Relaxed structures: Ga7P6Sb

One point defect at a time was put into Ga7P6Sb: P vacancy (site 4 of 6); P vacancy (site 6 of 6); Ga vacancy (site 6 of 7). The perfect cell has 42 atoms. Its lattice was held, and the atoms relaxed.

Ga7P6Sb (R3m), relaxed in r2SCAN+D3(BJ):
{"group": "R3m", "cell": {"a": 3.903, "c": 67.076}, "sites": [["Ga", "3a", 0, 0, 0.1441], ["Ga", "3a", 0, 0, 0.2832], ["Ga", "3a", 0, 0, 0.4311], ["Ga", "3a", 0, 0, 0.5702], ["Ga", "3a", 0, 0, 0.718], ["Ga", "3a", 0, 0, 0.8571], ["Ga", "3a", 0, 0, 0.9959], ["P", "3a", 0, 0, 0.109], ["P", "3a", 0, 0, 0.2481], ["P", "3a", 0, 0, 0.396], ["P", "3a", 0, 0, 0.5351], ["P", "3a", 0, 0, 0.822], ["P", "3a", 0, 0, 0.9611], ["Sb", "3a", 0, 0, 0.679]]}

Ga7P6Sb (R3m), relaxed in HISS:
{"group": "R3m", "cell": {"a": 3.904, "c": 67.08}, "sites": [["Ga", "3a", 0, 0, 0.004], ["Ga", "3a", 0, 0, 0.1428], ["Ga", "3a", 0, 0, 0.282], ["Ga", "3a", 0, 0, 0.4298], ["Ga", "3a", 0, 0, 0.5689], ["Ga", "3a", 0, 0, 0.7167], ["Ga", "3a", 0, 0, 0.8559], ["P", "3a", 0, 0, 0.0388], ["P", "3a", 0, 0, 0.1779], ["P", "3a", 0, 0, 0.4649], ["P", "3a", 0, 0, 0.6041], ["P", "3a", 0, 0, 0.7518], ["P", "3a", 0, 0, 0.891], ["Sb", "3a", 0, 0, 0.3211]]}

Ga7P6Sb (R3m), relaxed in HSE06:
{"group": "R3m", "cell": {"a": 3.932, "c": 67.533}, "sites": [["Ga", "3a", 0, 0, 0.1441], ["Ga", "3a", 0, 0, 0.2833], ["Ga", "3a", 0, 0, 0.4311], ["Ga", "3a", 0, 0, 0.5702], ["Ga", "3a", 0, 0, 0.718], ["Ga", "3a", 0, 0, 0.8572], ["Ga", "3a", 0, 0, 0.996], ["P", "3a", 0, 0, 0.109], ["P", "3a", 0, 0, 0.2482], ["P", "3a", 0, 0, 0.3959], ["P", "3a", 0, 0, 0.5351], ["P", "3a", 0, 0, 0.8221], ["P", "3a", 0, 0, 0.9612], ["Sb", "3a", 0, 0, 0.679]]}

A neutral P vacancy (site 4 of 6) in Ga7P6Sb (R3m), 42-atom cell, spin-polarized, relaxed in r2SCAN:
41
Lattice="5.8822 -3.3961 0 0 6.7922 0 -1.9607 1.132 22.4696" pbc="T T T"
Sb 1.96 1.137 0.847
Sb 3.917 4.527 0.847
Sb 0.003 4.526 0.86
Ga 3.937 -2.274 3.521
Ga 1.977 1.123 3.521
Ga 0.022 4.515 3.542
P 1.988 -1.135 4.302
P 0.016 2.242 4.302
P 3.938 2.255 4.29
Ga 2.001 -1.132 6.704
Ga 0.02 2.229 6.704
Ga 3.96 2.242 6.685
P 1.973 3.389 7.427
P 3.983 0.003 7.494
P 0.028 6.738 7.494
Ga 1.98 3.385 9.8
Ga 4.069 0.058 9.913
Ga 0.023 6.635 9.913
P 3.948 -2.271 10.489
P 1.98 1.112 10.489
Ga -0.077 4.573 12.422
Ga 1.923 1.159 12.825
Ga 3.879 4.548 12.825
P -0.041 2.342 13.48
P 3.913 2.269 13.511
P 1.872 5.657 13.48
Ga -0.026 2.317 15.855
Ga 3.924 2.263 15.877
Ga 1.902 5.657 15.855
P -0.023 0.035 16.652
P 3.879 0.003 16.652
P 1.949 3.403 16.655
Ga -0.013 0.017 19.025
Ga 3.901 0.003 19.025
Ga 1.95 3.402 19.026
P 1.949 1.141 19.821
P -0.015 4.537 19.803
P 3.908 4.534 19.821
Ga 1.961 1.135 22.169
Ga -0.006 4.531 22.152
Ga 3.919 4.526 22.169

A neutral P vacancy (site 4 of 6) in Ga7P6Sb (R3m), 42-atom cell, spin-polarized, relaxed in PBEsol (doubtful):
41
Lattice="5.8677 -3.3877 0 0 6.7755 0 -1.9559 1.1292 22.3999" pbc="T T T"
Sb 1.955 1.135 0.851
Sb 0.004 4.515 0.871
Sb 3.907 4.515 0.851
Ga 1.957 1.13 3.517
Ga 0.004 4.515 3.547
Ga 3.912 4.516 3.517
P 1.967 -1.123 4.296
P 0 2.245 4.296
P 3.906 2.262 4.292
Ga 1.971 -1.121 6.692
Ga 0 2.241 6.692
Ga 3.915 2.256 6.685
P 1.934 3.4 7.447
P 3.948 0.016 7.473
P 0.005 6.736 7.473
Ga 1.885 3.429 9.837
Ga 4.059 0.078 9.879
Ga 0.006 6.609 9.879
P 3.928 -2.254 10.449
P 1.96 1.113 10.449
Ga -0.025 4.531 12.346
Ga 3.9 -2.252 12.78
Ga 1.944 1.136 12.78
P 3.945 2.239 13.44
P -0.011 2.325 13.43
P 1.893 5.623 13.43
Ga 3.939 2.243 15.807
Ga -0.006 2.302 15.8
Ga 1.915 5.63 15.8
P -0.005 0.027 16.589
P 3.886 -0.009 16.589
P 1.968 3.381 16.591
Ga -0.002 0.011 18.959
Ga 3.902 -0.003 18.959
Ga 1.959 3.386 18.959
P -0.004 4.519 19.729
P 1.955 1.132 19.753
P 3.909 4.517 19.753
Ga 1.96 1.132 22.097
Ga -0.006 4.52 22.076
Ga 3.911 4.512 22.097

A neutral P vacancy (site 4 of 6) in Ga7P6Sb (R3m), 42-atom cell, spin-polarized, relaxed in r2SCAN+D3(BJ):
41
Lattice="5.855 -3.3804 0 0 6.7607 0 -1.9517 1.1268 22.3586" pbc="T T T"
Sb 1.95 1.132 0.848
Sb 3.898 4.505 0.848
Sb 0.004 4.505 0.864
Ga 3.919 -2.263 3.508
Ga 1.968 1.118 3.508
Ga 0.023 4.494 3.532
P 1.98 -1.129 4.286
P 0.016 2.23 4.286
P 3.919 2.244 4.274
Ga 1.993 -1.125 6.678
Ga 0.019 2.217 6.678
Ga 3.94 2.232 6.659
P 1.962 3.375 7.397
P 3.967 0.004 7.466
P 0.028 6.704 7.466
Ga 1.956 3.378 9.762
Ga 4.064 0.065 9.875
Ga 0.025 6.589 9.875
P 3.931 -2.261 10.436
P 1.972 1.106 10.436
Ga -0.078 4.552 12.321
Ga 1.913 1.153 12.762
Ga 3.861 4.527 12.762
P -0.041 2.339 13.404
P 3.901 2.255 13.435
P 1.857 5.627 13.404
Ga -0.026 2.309 15.77
Ga 3.908 2.251 15.792
Ga 1.89 5.629 15.77
P -0.023 0.037 16.564
P 3.859 0.001 16.564
P 1.941 3.386 16.567
Ga -0.013 0.018 18.927
Ga 3.881 0.003 18.927
Ga 1.941 3.386 18.929
P 1.94 1.136 19.722
P -0.015 4.516 19.7
P 3.89 4.513 19.722
Ga -0.007 4.511 22.039
Ga 1.953 1.131 22.059
Ga 3.901 4.504 22.059

A neutral P vacancy (site 6 of 6) in Ga7P6Sb (R3m), 42-atom cell, relaxed in r2SCAN:
41
Lattice="5.8822 -3.3961 0 0 6.7922 0 -1.9607 1.132 22.4696" pbc="T T T"
Sb 0.055 4.496 0.942
Sb 2.029 1.113 1.032
Sb 3.972 4.478 1.032
Ga -0.183 4.634 3.647
Ga 2.232 1.218 3.803
Ga 3.982 4.25 3.803
P 0.047 2.283 4.192
P 1.968 5.61 4.192
Ga 3.817 2.324 6.291
Ga -0.05 2.305 6.529
Ga 1.9 5.683 6.529
P 3.862 0.07 7.229
P -0.09 6.808 7.229
P 1.914 3.423 7.283
Ga 3.885 0.051 9.611
Ga 1.946 3.405 9.646
Ga -0.063 6.798 9.611
P 3.89 -2.227 10.405
P 1.913 1.14 10.405
P -0.027 4.544 10.408
Ga 3.908 -2.247 12.78
Ga 1.94 1.135 12.78
Ga -0.015 4.537 12.781
P -0.012 2.273 13.568
P 3.906 2.273 13.553
P 1.947 5.666 13.568
Ga 0.006 2.262 15.942
Ga 3.925 2.262 15.93
Ga 1.965 5.656 15.942
P 3.929 -0.002 16.72
P 1.971 3.39 16.726
P 0.005 6.787 16.72
Ga 3.945 -0.013 19.096
Ga 1.99 3.379 19.105
Ga 0.022 6.778 19.096
P 3.954 -2.271 19.888
P 1.983 1.107 19.888
P 0.029 4.512 19.878
Ga -1.923 1.12 22.242
Ga 1.99 1.106 22.242
Ga 0.083 4.48 22.226

A neutral P vacancy (site 6 of 6) in Ga7P6Sb (R3m), 42-atom cell, relaxed in PBEsol:
41
Lattice="5.8677 -3.3877 0 0 6.7755 0 -1.9559 1.1292 22.3999" pbc="T T T"
Sb 0.034 4.498 1.001
Sb 2.001 1.121 1.075
Sb 3.941 4.482 1.075
Ga -0.254 4.664 3.736
Ga 2.273 1.244 3.864
Ga 3.971 4.185 3.864
P 0.045 2.275 4.15
P 1.965 5.599 4.15
Ga 3.835 2.303 6.247
Ga -0.035 2.289 6.487
Ga 1.912 5.662 6.487
P 3.869 0.061 7.194
P 1.93 3.403 7.237
P -0.074 6.782 7.194
Ga 3.886 0.046 9.568
Ga 1.954 3.389 9.597
Ga -0.052 6.775 9.568
P 3.891 -2.226 10.359
P 1.917 1.131 10.359
P -0.014 4.525 10.361
Ga 3.903 -2.244 12.728
Ga 1.939 1.13 12.728
Ga -0.009 4.522 12.73
P -0.008 2.265 13.516
P 3.901 2.265 13.499
P 1.946 5.65 13.516
Ga 0.004 2.258 15.884
Ga 3.914 2.258 15.871
Ga 1.959 5.643 15.884
P 3.916 0 16.66
P 1.963 3.384 16.667
P 0.002 6.772 16.66
Ga 3.927 -0.008 19.031
Ga 1.977 3.376 19.041
Ga 0.015 6.766 19.031
P 3.936 -2.261 19.822
P 1.97 1.11 19.822
P 0.018 4.507 19.814
Ga 3.931 -2.267 22.173
Ga 1.972 1.117 22.173
Ga 0.068 4.478 22.16

A neutral P vacancy (site 6 of 6) in Ga7P6Sb (R3m), 42-atom cell, relaxed in r2SCAN+D3(BJ):
41
Lattice="5.855 -3.3804 0 0 6.7607 0 -1.9517 1.1268 22.3586" pbc="T T T"
Sb 2.018 1.112 1.049
Sb 0.048 4.479 0.953
Sb 3.949 4.457 1.049
Ga -0.201 4.623 3.65
Ga 2.241 1.216 3.814
Ga 3.971 4.212 3.814
P 0.05 2.273 4.166
P 1.96 5.581 4.166
Ga 3.798 2.314 6.213
Ga -0.049 2.295 6.496
Ga 1.892 5.656 6.496
P 3.845 0.076 7.183
P 1.911 3.404 7.238
P -0.095 6.773 7.183
Ga 3.868 0.053 9.554
Ga 1.941 3.387 9.59
Ga -0.063 6.765 9.554
P 3.874 -2.215 10.346
P 1.904 1.133 10.346
P -0.024 4.521 10.349
Ga 3.891 -2.237 12.711
Ga 1.931 1.129 12.711
Ga -0.014 4.515 12.713
P -0.011 2.262 13.498
P 3.888 2.262 13.482
P 1.939 5.639 13.498
Ga 3.906 2.252 15.848
Ga 0.006 2.252 15.861
Ga 1.956 5.63 15.861
P 3.91 -0.001 16.637
P 1.962 3.375 16.644
P 0.004 6.755 16.637
Ga 3.925 -0.012 19.002
Ga 1.98 3.364 19.013
Ga 0.021 6.748 19.002
P 3.935 -2.259 19.792
P 1.972 1.102 19.792
P 0.027 4.492 19.783
Ga -1.913 1.119 22.137
Ga 1.978 1.098 22.137
Ga 0.082 4.46 22.12

A neutral Ga vacancy (site 6 of 7) in Ga7P6Sb (R3m), 42-atom cell, spin-polarized, relaxed in r2SCAN:
41
Lattice="5.8822 -3.3961 0 0 6.7922 0 -1.9607 1.132 22.4696" pbc="T T T"
Sb 1.963 1.133 0.912
Sb -0.001 4.529 0.912
Sb 3.922 4.526 0.912
Ga 2.014 1.163 3.647
Ga 3.922 4.466 3.647
Ga -0.053 4.559 3.648
P 1.961 -1.132 4.275
P 0 2.264 4.275
P 3.922 2.264 4.459
Ga 1.96 -1.132 6.681
Ga -0.001 2.265 6.681
P 3.921 0.073 7.304
P 2.024 3.36 7.304
P -0.064 6.756 7.304
Ga 3.921 0.011 9.639
Ga 1.97 3.391 9.64
Ga -0.01 6.787 9.639
P 3.921 -2.264 10.439
P 1.96 1.132 10.439
P 0 4.528 10.439
Ga 3.921 -2.262 12.787
Ga 1.959 1.131 12.787
Ga 0.001 4.527 12.787
P 1.961 -1.132 13.566
P 0 2.264 13.566
P 3.921 2.264 13.564
Ga 1.961 -1.132 15.915
Ga 0 2.264 15.915
Ga 3.922 2.264 15.914
P 0 0 16.691
P 3.922 0 16.691
P 1.961 3.396 16.691
Ga 0 0 19.043
Ga 3.922 0 19.043
Ga 1.961 3.396 19.043
P 3.922 -2.264 19.821
P 1.961 1.132 19.821
P 0 4.528 19.821
Ga 1.961 1.134 22.151
Ga 0.002 4.527 22.151
Ga 3.92 4.527 22.151

A neutral Ga vacancy (site 6 of 7) in Ga7P6Sb (R3m), 42-atom cell, spin-polarized, relaxed in PBEsol:
41
Lattice="5.8677 -3.3877 0 0 6.7755 0 -1.9559 1.1292 22.3999" pbc="T T T"
Sb 1.963 1.132 0.942
Sb -0.005 4.52 0.941
Sb 3.913 4.509 0.942
Ga 2.027 1.17 3.669
Ga 3.913 4.435 3.669
Ga -0.07 4.557 3.668
P 1.956 -1.13 4.267
P 0.001 2.258 4.267
P 3.913 2.258 4.575
Ga 0 2.26 6.667
Ga 1.955 5.646 6.667
P 3.911 0.129 7.244
P 2.069 3.323 7.245
P -0.113 6.712 7.244
Ga 3.911 0.015 9.582
Ga 1.968 3.381 9.583
Ga -0.014 6.769 9.582
P 3.911 -2.254 10.382
P 1.952 1.128 10.382
P 0.002 4.516 10.382
Ga 3.912 -2.255 12.73
Ga 1.953 1.128 12.73
Ga 0.003 4.515 12.73
P 1.956 -1.129 13.51
P 0 2.259 13.51
P 3.911 2.259 13.503
Ga 1.956 -1.13 15.859
Ga 0 2.259 15.859
Ga 3.912 2.259 15.854
P -0.001 0 16.633
P 3.912 0.001 16.633
P 1.957 3.387 16.635
Ga 3.912 0.001 18.985
Ga 1.956 3.387 18.988
Ga 0 6.775 18.985
P 3.914 -2.257 19.763
P 1.956 1.127 19.763
P -0.001 4.518 19.763
Ga 3.914 -2.258 22.095
Ga 1.956 1.128 22.095
Ga 0 4.517 22.095

A neutral Ga vacancy (site 6 of 7) in Ga7P6Sb (R3m), 42-atom cell, spin-polarized, relaxed in r2SCAN+D3(BJ):
41
Lattice="5.855 -3.3804 0 0 6.7607 0 -1.9517 1.1268 22.3586" pbc="T T T"
Sb 1.955 1.128 0.919
Sb -0.002 4.508 0.918
Sb 3.904 4.504 0.919
Ga 2.009 1.16 3.637
Ga 3.903 4.441 3.637
Ga -0.058 4.54 3.636
P 1.951 -1.127 4.252
P 0 2.254 4.252
P 3.903 2.254 4.469
Ga 0 2.255 6.647
Ga 1.951 5.634 6.647
P 3.902 0.093 7.255
P 2.033 3.334 7.255
P -0.081 6.715 7.255
Ga 3.903 0.014 9.583
Ga 1.963 3.374 9.583
Ga -0.012 6.754 9.583
P 3.903 -2.251 10.38
P 1.949 1.126 10.38
P 0.002 4.506 10.379
Ga 3.903 -2.251 12.719
Ga 1.95 1.126 12.719
Ga 0.002 4.506 12.719
P 1.952 -1.127 13.496
P 0 2.254 13.496
P 3.903 2.253 13.492
Ga 1.952 -1.127 15.836
Ga 0 2.254 15.836
Ga 3.903 2.253 15.833
P 0 0 16.609
P 3.903 0 16.609
P 1.952 3.38 16.609
Ga 0 0 18.951
Ga 3.903 0 18.951
Ga 1.952 3.38 18.952
P 3.904 -2.253 19.726
P 1.952 1.126 19.726
P 0 4.507 19.726
Ga 1.952 1.128 22.047
Ga 0.002 4.506 22.047
Ga 3.902 4.506 22.047
